Relaxed structures: Na2Te

Hydrostatic pressure was applied to Na2Te. The atoms and the lattice relaxed at each pressure.

Na2Te (Fm-3m), relaxed in PW91 (GPAW):
{"group": "Fm-3m", "cell": {"a": 7.327}, "sites": [["Na", "8c", 0.25, 0.25, 0.25], ["Te", "4a", 0, 0, 0]]}

Na2Te (Fm-3m), relaxed in LDA (SIESTA):
{"group": "Fm-3m", "cell": {"a": 7.126}, "sites": [["Na", "8c", 0.25, 0.25, 0.25], ["Te", "4a", 0, 0, 0]]}

Na2Te (Fm-3m), at 1.5 GPa, relaxed in PBEsol (VASP):
{"group": "Fm-3m", "cell": {"a": 7.085}, "sites": [["Na", "8c", 0.25, 0.25, 0.25], ["Te", "4a", 0, 0, 0]]}

Na2Te (Fm-3m), at 1.5 GPa, relaxed in PW91 (GPAW):
{"group": "Fm-3m", "cell": {"a": 7.164}, "sites": [["Na", "8c", 0.25, 0.25, 0.25], ["Te", "4a", 0, 0, 0]]}

Na2Te (Fm-3m), at 1.5 GPa, relaxed in LDA (SIESTA):
{"group": "Fm-3m", "cell": {"a": 6.993}, "sites": [["Na", "8c", 0.25, 0.25, 0.25], ["Te", "4a", 0, 0, 0]]}

Na2Te (Fm-3m), at 3 GPa, relaxed in PBEsol (VASP):
{"group": "Fm-3m", "cell": {"a": 6.966}, "sites": [["Na", "8c", 0.25, 0.25, 0.25], ["Te", "4a", 0, 0, 0]]}

Na2Te (Fm-3m), at 3 GPa, relaxed in PW91 (GPAW):
{"group": "Fm-3m", "cell": {"a": 7.039}, "sites": [["Na", "8c", 0.25, 0.25, 0.25], ["Te", "4a", 0, 0, 0]]}

Na2Te (Fm-3m), at 3 GPa, relaxed in LDA (SIESTA):
{"group": "Fm-3m", "cell": {"a": 6.885}, "sites": [["Na", "8c", 0.25, 0.25, 0.25], ["Te", "4a", 0, 0, 0]]}

Na2Te (Fm-3m), at 4.5 GPa, relaxed in PBEsol (VASP):
{"group": "Fm-3m", "cell": {"a": 6.87}, "sites": [["Na", "8c", 0.25, 0.25, 0.25], ["Te", "4a", 0, 0, 0]]}

Na2Te (Fm-3m), at 4.5 GPa, relaxed in PW91 (GPAW):
{"group": "Fm-3m", "cell": {"a": 6.936}, "sites": [["Na", "8c", 0.25, 0.25, 0.25], ["Te", "4a", 0, 0, 0]]}

Na2Te (Fm-3m), at 4.5 GPa, relaxed in LDA (SIESTA):
{"group": "Fm-3m", "cell": {"a": 6.795}, "sites": [["Na", "8c", 0.25, 0.25, 0.25], ["Te", "4a", 0, 0, 0]]}

Na2Te (Fm-3m), at 6 GPa, relaxed in PBEsol (VASP):
{"group": "Fm-3m", "cell": {"a": 6.788}, "sites": [["Na", "8c", 0.25, 0.25, 0.25], ["Te", "4a", 0, 0, 0]]}

Na2Te (Fm-3m), at 6 GPa, relaxed in PW91 (GPAW):
{"group": "Fm-3m", "cell": {"a": 6.85}, "sites": [["Na", "8c", 0.25, 0.25, 0.25], ["Te", "4a", 0, 0, 0]]}

Na2Te (Fm-3m), at 6 GPa, relaxed in LDA (SIESTA):
{"group": "Fm-3m", "cell": {"a": 6.717}, "sites": [["Na", "8c", 0.25, 0.25, 0.25], ["Te", "4a", 0, 0, 0]]}
